Crystal record: Sr2BiSbO4BrCl (Pm)

Sr2BiSbO4BrCl was modelled from SrSbO2Cl (P21/m) by making a 1 + 1 superlattice of Cl and Br (010) planes (on the ordered crystal's own axes), then replacing 50% of the Sb by Bi in an ordered pattern.

Method
The geometry is from HSE06 (VASP, 520 eV cutoff) under symmetry constraints. Values from r2SCAN (VASP) and the machine-learned potential MACE-MPA-0 follow a separate relaxation.

Computing times, on virtual CPUs of a shared Intel Xeon server
Method | k-points | One run
HSE06 (VASP) | 4×3×3 | 14 min on 16 CPUs
r2SCAN (VASP) | 7×4×4 | 4.8 min on 2 CPUs
LAK (VASP) | 7×4×4 | 12 min on 1 CPU
HLE17 (VASP) | 7×4×4 | 15 min on 1 CPU
HSE03 (VASP) | 4×2×2 | 3.7 min on 12 CPUs
MACE-MPA-0 | n/a | under 1 s on 1 CPU
One run is the wall time to compute the 10-atom cell from scratch, at fixed geometry with those k-points, plus any analysis of its bands, orbitals and charges, which differs between methods. Semilocal runs correct the energies, forces and stresses of HSE06 (VASP) for a coarse k-mesh, and a single run's time leaves them out.

Spin-orbit coupling is left out of the properties listed below, though the crystal holds Bi and Sb. The formation energy's elemental references include the Br2 molecule. The HSE06 k-mesh is coarse, which can put its gap about 0.05 eV off.

Properties
Property | HSE06 | r2SCAN | MACE-MPA-0
Band gap (eV) | 4.53 | 3.84 | n/a
Formation energy (eV/atom) | −2.080 | −2.245 | −2.167
Volume per atom (Å³) | 22.39 | 22.25 | 22.73
Bulk modulus (GPa) | n/a | n/a | 35

In HSE06 the gap is indirect.

Stability
At 0 K, MACE-MPA-0 finds no imaginary vibration in a supercell of 40 atoms.

Structure
{"space_group": "Pm (No. 6)", "abc_angstrom": [7.016, 4.212, 7.815], "angles": [90, 104.15, 90], "sites": [["O", "1b", 0.0329, 0.5, 0.9116], ["O", "1a", 0.9505, 0, 0.0713], ["O", "1b", 0.0135, 0.5, 0.3403], ["O", "1a", 0.9964, 0, 0.6634], ["Br", "1b", 0.4394, 0.5, 0.6978], ["Cl", "1a", 0.58, 0, 0.3215], ["Sr", "1b", 0.8218, 0.5, 0.5732], ["Sr", "1a", 0.1919, 0, 0.4227], ["Bi", "1b", 0.8331, 0.5, 0.0874], ["Sb", "1a", 0.1404, 0, 0.9107]]}